Relaxed structures: GaAlN2

The amount of C in GaAlN2 was varied, by putting it in place of one N atom (site 8 of 8) in cells of 48 and 16 atoms. In each cell the atoms and the lattice relaxed.

GaAlN2 (P3m1), relaxed in r2SCAN (GPAW):
{"group": "P3m1", "cell": {"a": 3.163, "c": 20.481}, "sites": [["Al", "1a", 0, 0, 0.1215], ["Al", "1c", "2/3", "1/3", 0.0005], ["Al", "1c", "2/3", "1/3", 0.5002], ["Al", "1c", "2/3", "1/3", 0.7503], ["Ga", "1a", 0, 0, 0.3757], ["Ga", "1a", 0, 0, 0.6258], ["Ga", "1a", 0, 0, 0.8759], ["Ga", "1c", "2/3", "1/3", 0.2469], ["N", "1a", 0, 0, 0.2139], ["N", "1a", 0, 0, 0.4725], ["N", "1a", 0, 0, 0.7226], ["N", "1a", 0, 0, 0.9727], ["N", "1c", "2/3", "1/3", 0.0931], ["N", "1c", "2/3", "1/3", 0.3432], ["N", "1c", "2/3", "1/3", 0.5926], ["N", "1c", "2/3", "1/3", 0.8427]]}

C substituting for N (site 8 of 8) in GaAlN2 (P3m1), 12.5% C, relaxed in PBE (VASP):
16
Lattice="-1.5841 -2.7438 0 3.1683 0 0 0 0 20.9125" pbc="T T T"
Al 0 -1.829 0.12
N 0 -1.829 2.023
Al 0 0 2.62
N 0 0 4.522
Ga 0 -1.829 5.2
N 0 -1.829 7.172
Ga 0 0 7.843
N 0 0 9.822
Al 0 -1.829 10.408
N 0 -1.829 12.311
Ga 0 0 12.994
N 0 0 14.972
Al 0 -1.829 15.566
C 0 -1.829 17.589
Ga 0 0 18.465
N 0 0 20.446

C substituting for N (site 8 of 8) in GaAlN2 (P3m1), 12.5% C, relaxed in r2SCAN (GPAW):
16
Lattice="-1.5794 -2.7357 0 3.1589 0 0 0 0 20.8533" pbc="T T T"
Al 0 -1.824 0.127
N 0 -1.824 2.019
Al 0 0 2.611
N 0 0 4.498
Ga 0 -1.824 5.184
N 0 -1.824 7.15
Ga 0 0 7.824
N 0 0 9.802
Al 0 -1.824 10.377
N 0 -1.824 12.265
Ga 0 0 12.955
N 0 0 14.931
Al 0 -1.824 15.514
C 0 -1.824 17.528
Ga 0 0 18.424
N 0 0 20.403
